Crystal record: Al6N5Sb (P3m1)

This crystal was modelled from Al6N5P (P3m1; itself made from AlN by substitution) by replacing P by Sb.

How was it computed?
PBEsol: plane-wave DFT (VASP), gave the structure
PET-MAD-S 1.6: machine-learned potential, relaxed for itself

Computing times, on virtual CPUs of a shared server
Method | k-points | One run
PBEsol (VASP) | 11×11×2 | 3.1 min on 1 CPU
r2SCAN (VASP) | 11×11×2 | 22 min on 1 CPU
PET-MAD-S 1.6 | n/a | under 1 s on 1 CPU
One run is the wall time to compute the 12-atom cell from scratch, at fixed geometry with those k-points, plus any analysis of its bands, orbitals and charges, which differs between methods.

An atom moved by 1.0 Å as the cell relaxed, so its bonds may not be those that it was built with. A machine-learned potential finds that this structure, once disturbed, distorts and gains at least 19 meV per atom. The density of states is a broadened average over interpolated bands, and can be 20% or more from the value at the Fermi level itself.

Where are the atoms?
data_Al6N5Sb
_symmetry_space_group_name_H-M 'P3m1'
_symmetry_Int_Tables_number 156
_cell_length_a 3.105
_cell_length_b 3.105
_cell_length_c 18.443
_cell_angle_alpha 90
_cell_angle_beta 90
_cell_angle_gamma 120
loop_
_atom_site_label
_atom_site_fract_x
_atom_site_fract_y
_atom_site_fract_z
N1 0.3333 0.6667 0.7067
N2 0.6667 0.3333 0.8419
N3 0.3333 0.6667 0.4359
N4 0.6667 0.3333 0.5713
N5 0.3333 0.6667 0.9769
Al1 0.3333 0.6667 0.8099
Al2 0.6667 0.3333 0.6745
Al3 0.3333 0.6667 0.5392
Al4 0.6667 0.3333 0.4031
Al5 0.3333 0.6667 0.0817
Al6 0.6667 0.3333 0.9451
Sb1 0.6667 0.3333 0.2536

What does the calculation predict?
Formation energy (eV/atom): PBEsol gives −1.165, PET-MAD-S 1.6 gives −1.261
Volume per atom (Å³): PBEsol gives 12.84, PET-MAD-S 1.6 gives 12.97
Density of states within 0.4 eV of E_F (states/eV per atom): PBEsol gives 0.11

It has no band gap in PBEsol.

What is known of its stability?
At 0 K, PET-MAD-S 1.6 finds almost no stiffness against one strain.